Relaxed structures: NbAl3

In NbAl3, one Al atom in 27 (site 1 of 2) was replaced by Zr or Hf. All runs used one cell of 36 atoms, in which the atoms and the lattice relaxed.

NbAl3 (I4/mmm), relaxed in r2SCAN+D3(BJ)-ATM+SOC:
{"group": "I4/mmm", "cell": {"a": 3.82, "c": 8.545}, "sites": [["Al", "2b", 0, 0, 0.5], ["Al", "4d", 0, 0.5, 0.25], ["Nb", "2a", 0, 0, 0]]}

Zr substituting for Al (site 1 of 2) in NbAl3 (I4/mmm), 1 in 27, relaxed in r2SCAN:
{"group": "I4/mmm", "cell": {"a": 11.62, "c": 8.551}, "sites": [["Al", "4d", 0, 0.5, 0.25], ["Al", "8h", 0.1655, 0.1655, 0], ["Al", "8j", 0, 0.3333, 0.5], ["Al", "16k", 0.1664, 0.3336, 0.25], ["Al", "16n", 0, 0.1701, 0.2503], ["Nb", "2a", 0, 0, 0], ["Nb", "8h", 0.1727, 0.1727, 0.5], ["Nb", "8i", 0, 0.333, 0], ["Zr", "2b", 0, 0, 0.5]]}

Zr substituting for Al (site 1 of 2) in NbAl3 (I4/mmm), 1 in 27, relaxed in PBEsol:
{"group": "I4/mmm", "cell": {"a": 11.586, "c": 8.532}, "sites": [["Al", "4d", 0, 0.5, 0.25], ["Al", "8h", 0.1654, 0.1654, 0.5], ["Al", "8i", 0, 0.3333, 0], ["Al", "16k", 0.1665, 0.3335, 0.25], ["Al", "16n", 0, 0.1698, 0.2492], ["Nb", "2b", 0, 0, 0.5], ["Nb", "8h", 0.1726, 0.1726, 0], ["Nb", "8j", 0, 0.3329, 0.5], ["Zr", "2a", 0, 0, 0]]}

Zr substituting for Al (site 1 of 2) in NbAl3 (I4/mmm), 1 in 27, relaxed in r2SCAN+D3(BJ)-ATM+SOC:
{"group": "I4/mmm", "cell": {"a": 11.578, "c": 8.517}, "sites": [["Al", "4d", 0, 0.5, 0.25], ["Al", "8h", 0.1655, 0.1655, 0.5], ["Al", "8i", 0, 0.3333, 0], ["Al", "16k", 0.1664, 0.3336, 0.25], ["Al", "16n", 0, 0.1701, 0.2498], ["Nb", "2b", 0, 0, 0.5], ["Nb", "8h", 0.1727, 0.1727, 0], ["Nb", "8j", 0, 0.333, 0.5], ["Zr", "2a", 0, 0, 0]]}

Zr substituting for Al (site 1 of 2) in NbAl3 (I4/mmm), 1 in 27, relaxed in HSE06:
{"group": "I4/mmm", "cell": {"a": 11.601, "c": 8.556}, "sites": [["Al", "4d", 0, 0.5, 0.25], ["Al", "8h", 0.1654, 0.1654, 0], ["Al", "8j", 0, 0.3337, 0.5], ["Al", "16k", 0.1665, 0.3335, 0.25], ["Al", "16n", 0, 0.1699, 0.2509], ["Nb", "2a", 0, 0, 0], ["Nb", "8h", 0.1727, 0.1727, 0.5], ["Nb", "8i", 0, 0.3328, 0], ["Zr", "2b", 0, 0, 0.5]]}

Hf substituting for Al (site 1 of 2) in NbAl3 (I4/mmm), 1 in 27, relaxed in r2SCAN:
{"group": "I4/mmm", "cell": {"a": 11.607, "c": 8.551}, "sites": [["Al", "4d", 0, 0.5, 0.25], ["Al", "8h", 0.1655, 0.1655, 0], ["Al", "8j", 0, 0.3338, 0.5], ["Al", "16k", 0.1664, 0.3336, 0.25], ["Al", "16n", 0, 0.1695, 0.2507], ["Hf", "2b", 0, 0, 0.5], ["Nb", "2a", 0, 0, 0], ["Nb", "8h", 0.1721, 0.1721, 0.5], ["Nb", "8i", 0, 0.3329, 0]]}

Hf substituting for Al (site 1 of 2) in NbAl3 (I4/mmm), 1 in 27, relaxed in PBEsol:
{"group": "I4/mmm", "cell": {"a": 11.574, "c": 8.533}, "sites": [["Al", "4d", 0, 0.5, 0.25], ["Al", "8h", 0.1655, 0.1655, 0], ["Al", "8j", 0, 0.3337, 0.5], ["Al", "16k", 0.1665, 0.3335, 0.25], ["Al", "16n", 0, 0.1692, 0.251], ["Hf", "2b", 0, 0, 0.5], ["Nb", "2a", 0, 0, 0], ["Nb", "8h", 0.172, 0.172, 0.5], ["Nb", "8i", 0, 0.3328, 0]]}

Hf substituting for Al (site 1 of 2) in NbAl3 (I4/mmm), 1 in 27, relaxed in r2SCAN+D3(BJ)-ATM+SOC:
{"group": "I4/mmm", "cell": {"a": 11.565, "c": 8.517}, "sites": [["Al", "4d", 0, 0.5, 0.25], ["Al", "8h", 0.1655, 0.1655, 0], ["Al", "8j", 0, 0.3337, 0.5], ["Al", "16k", 0.1664, 0.3336, 0.25], ["Al", "16n", 0, 0.1695, 0.2506], ["Hf", "2b", 0, 0, 0.5], ["Nb", "2a", 0, 0, 0], ["Nb", "8h", 0.1721, 0.1721, 0.5], ["Nb", "8i", 0, 0.3329, 0]]}

Hf substituting for Al (site 1 of 2) in NbAl3 (I4/mmm), 1 in 27, relaxed in HSE06:
{"group": "I4/mmm", "cell": {"a": 11.591, "c": 8.557}, "sites": [["Al", "4d", 0, 0.5, 0.25], ["Al", "8h", 0.1654, 0.1654, 0], ["Al", "8j", 0, 0.3341, 0.5], ["Al", "16k", 0.1665, 0.3335, 0.25], ["Al", "16n", 0, 0.1694, 0.2509], ["Hf", "2b", 0, 0, 0.5], ["Nb", "2a", 0, 0, 0], ["Nb", "8h", 0.1722, 0.1722, 0.5], ["Nb", "8i", 0, 0.3328, 0]]}
